Crystal record: BaSr2Ag12 (Fmmm)

This crystal was derived from SrAg4 (I4/mmm) by replacing 33.3% of the Sr by Ba in an ordered pattern.

The geometry is from PBEsol (VASP, 520 eV cutoff) under symmetry constraints. Values from the machine-learned potential MACE-MPA-0 and r2SCAN (VASP) follow a separate relaxation.

Computing times, on virtual CPUs of a shared AMD EPYC server
Method | k-points | One run
PBEsol (VASP) | 6×6×6 | 3.4 min on 16 CPUs
r2SCAN (VASP) | 6×6×6 | 5.3 min on 16 CPUs
MACE-MPA-0 | n/a | under 1 s on 1 CPU
One run is the wall time to compute the 15-atom cell from scratch, at fixed geometry with those k-points, plus any analysis of its bands, orbitals and charges, which differs between methods.

The density of states is a broadened average over interpolated bands, and can be 20% or more from the value at the Fermi level itself.

data_BaSr2Ag12
_symmetry_space_group_name_H-M 'Fmmm'
_symmetry_Int_Tables_number 69
_cell_length_a 6.186
_cell_length_b 11.957
_cell_length_c 18.49
_cell_angle_alpha 90
_cell_angle_beta 90
_cell_angle_gamma 90
loop_
_atom_site_label
_atom_site_fract_x
_atom_site_fract_y
_atom_site_fract_z
Ba1 0 0 0
Sr1 0 0 0.3334
Ag1 0.25 0.25 0.0855
Ag2 0.25 0.25 0.25
Ag3 0 0.1107 0.1688
Ag4 0 0.3872 0

Method | Formation energy (eV/atom) | Volume per atom (Å³) | Bulk modulus (GPa) | Density of states within 0.4 eV of E_F (states/eV per atom)
PBEsol | −0.104 | 22.79 | n/a | 0.35
MACE-MPA-0 | −0.155 | 24.85 | 42 | n/a
r2SCAN | n/a | 23.86 | n/a | 0.32

It has no band gap in PBEsol, and the states at the Fermi level are mainly Ag p, Ag d and Ag s.

At 0 K, MACE-MPA-0 finds a vibration that is very soft or unstable. Its PBEsol energy of mixing from SrAg4 and BaAg4 in the I4/mmm structure is +3 meV/atom.